Relaxed structures: MnVO3

In MnVO3, every Mn atom was replaced by Cr, Co or Ni. Each began in the structure of MnVO3, and the atoms and the lattice relaxed within its symmetry.

MnVO3 (R3c), spin-polarized, unstable to distortion according to a learned potential, relaxed in PBEsol (Quantum ESPRESSO) (doubtful: two programs disagree under PBEsol):
{"group": "R3c", "cell": {"a": 5.043, "c": 13.542}, "sites": [["Mn", "6a", 0, 0, 0.1425], ["O", "18b", 0.0429, 0.3499, 0.9193], ["V", "6a", 0, 0, 0.3497]]}
